Relaxed structures: Zr2TiO6

In Zr2TiO6, every Ti atom was replaced by Ge or Hf. Each began in the structure of Zr2TiO6, and the atoms and the lattice relaxed within its symmetry.

Zr2GeO6 (P-3m1), unstable to distortion according to a learned potential, relaxed in r2SCAN:
{"group": "P-3m1", "cell": {"a": 3.56, "c": 8.49}, "sites": [["Ge", "1b", 0, 0, 0.5], ["O", "2c", 0, 0, 0.2715], ["O", "2d", "1/3", "2/3", 0.0906], ["O", "2d", "1/3", "2/3", 0.5688], ["Zr", "2d", "1/3", "2/3", 0.8208]]}

Zr2HfO6 (P-3m1), unstable to distortion according to a learned potential, relaxed in r2SCAN:
{"group": "P-3m1", "cell": {"a": 3.591, "c": 8.798}, "sites": [["Hf", "1b", 0, 0, 0.5], ["O", "2c", 0, 0, 0.2518], ["O", "2d", "1/3", "2/3", 0.0837], ["O", "2d", "1/3", "2/3", 0.5819], ["Zr", "2d", "1/3", "2/3", 0.8324]]}

Zr2HfO6 (P-3m1), held on the lattice of Zr2TiO6, relaxed in r2SCAN:
{"group": "P-3m1", "cell": {"a": 3.555, "c": 8.55}, "sites": [["Hf", "1b", 0, 0, 0.5], ["O", "2c", 0, 0, 0.2504], ["O", "2d", "1/3", "2/3", 0.0847], ["O", "2d", "1/3", "2/3", 0.5809], ["Zr", "2d", "1/3", "2/3", 0.8326]]}

Zr2HfO6 (P-3m1), held on the lattice of Zr2TiO6, relaxed in PBE:
{"group": "P-3m1", "cell": {"a": 3.578, "c": 8.597}, "sites": [["Hf", "1b", 0, 0, 0.5], ["O", "2c", 0, 0, 0.2499], ["O", "2d", "1/3", "2/3", 0.0846], ["O", "2d", "1/3", "2/3", 0.5813], ["Zr", "2d", "1/3", "2/3", 0.8329]]}
